Monoclinic WOBr2I2 from first principles

The starting structure is a calculated one, made by putting other elements into a structure from the Materials Project or the Crystallography Open Database and relaxing it with the learned potential PET-OMat.

Structure relaxed by r2SCAN+rVV10 in our DFT code. Relaxed separately: rVV10 (our DFT code).

Computing times, on virtual CPUs of a shared AMD EPYC server
Method | k-points | One run
r2SCAN+rVV10 (our DFT code) | 9×9×9 | 76 s on 2 CPUs
rVV10 (our DFT code) | 9×9×9 | 80 s on 1 CPU
rMS-RPBEl (VASP) | 9×9×9 | not given
r2SCAN (our DFT code) | 9×9×9 | 92 s on 4 CPUs
HSE06 (our DFT code) | 9×9×9 | 84 s on 16 CPUs
One run is the wall time to compute the 6-atom cell from scratch, at fixed geometry with those k-points, plus any analysis of its bands, orbitals and charges, which differs between methods.

The formation energy's elemental references include the Br2 molecule and the I2 molecule. The density of states is a broadened average over interpolated bands, and can be 20% or more from the value at the Fermi level itself.

Monoclinic, C2/m (No. 12), with a = 13.219 Å, b = 3.773 Å, c = 9.173 Å, β = 132.1°
O 2b (0, 1/2, 0)
Br 4i (0.2431, 0, 0.167)
I 4i (0.0702, 0, 0.352)
W 2a (0, 0, 0)

Property | r2SCAN+rVV10 | rVV10
Formation energy (eV/atom) | −1.062 | −1.098
Volume per atom (Å³) | 28.30 | 28.66
Bulk modulus (GPa) | n/a | 31
Density of states at E_F (states/eV per atom) | 0.09 | 0.14
Shear modulus (GPa) | n/a | 18
Highest phonon at Γ (cm⁻¹) | 489 | 489

It has no band gap in r2SCAN+rVV10, and the states at the Fermi level are mainly I p and W d.

At 0 K, r2SCAN+rVV10 finds it unstable, with imaginary vibration at the zone centre (down to 36i cm⁻¹), though rVV10 finds no imaginary vibration at the zone centre.